ScPtIn2 (Cmcm)

The starting structure is a calculated one from the Alexandria database (agm002238952).

How was it computed?
We optimised the atoms and lattice with plane-wave r2SCAN in our DFT code, keeping the symmetry. We then ran the hybrid HSE06 (our DFT code) on the result. For comparison we relaxed it with PBEsol (our DFT code).

Computing times, on virtual CPUs of a shared AMD EPYC server
Method | k-points | One run
r2SCAN (our DFT code) | 10×10×5 | 97 s on 1 CPU
r2SCAN (VASP) | 10×10×5 | not given
PBEsol (our DFT code) | 10×10×5 | 73 s on 1 CPU
r2SCAN+SOC (our DFT code) | 10×10×5 | 2.8 min on 2 CPUs
OFR2 (VASP) | 10×10×5 | not given
HSE06 (our DFT code) | 10×10×5 | 2.2 min on 12 CPUs
HSEsol (our DFT code) | 10×10×5 | 1.8 min on 12 CPUs
One run is the wall time to compute the 8-atom cell from scratch, at fixed geometry with those k-points, plus any analysis of its bands, orbitals and charges, which differs between methods.

HSE06 tends to make a metal's bands too wide and its moments too large, so a GGA is often nearer to measurement. The density of states is a broadened average over interpolated bands, and can be 20% or more from the value at the Fermi level itself.

What does the calculation predict?
Property | Method and value
Formation energy (eV/atom) | r2SCAN gives −0.766, PBEsol gives −0.676
Volume per atom (Å³) | r2SCAN gives 20.63, PBEsol gives 20.21
Bulk modulus (GPa) | PBEsol gives 110
Density of states at E_F (states/eV per atom) | r2SCAN gives 0.41, HSE06 gives 0.34, PBEsol gives 0.44
Shear modulus (GPa) | PBEsol gives 32
Debye temperature from elasticity (K) | PBEsol gives 224

It has no band gap in r2SCAN. It has none in HSE06 or HSEsol either.

What is known of its stability?
At 0 K, PBEsol finds no imaginary vibration at the zone centre, though the machine-learned potential PET-MAD-S 1.6 finds it unstable, with imaginary vibration in a supercell of 64 atoms (down to 38i cm⁻¹).

Where are the atoms?
data_ScPtIn2
_symmetry_space_group_name_H-M 'Cmcm'
_symmetry_Int_Tables_number 63
_cell_length_a 4.269
_cell_length_b 10.144
_cell_length_c 7.624
_cell_angle_alpha 90
_cell_angle_beta 90
_cell_angle_gamma 90
loop_
_atom_site_label
_atom_site_fract_x
_atom_site_fract_y
_atom_site_fract_z
Sc1 0 0.072 0.75
In1 0 0.6363 0.0475
Pt1 0 0.2152 0.25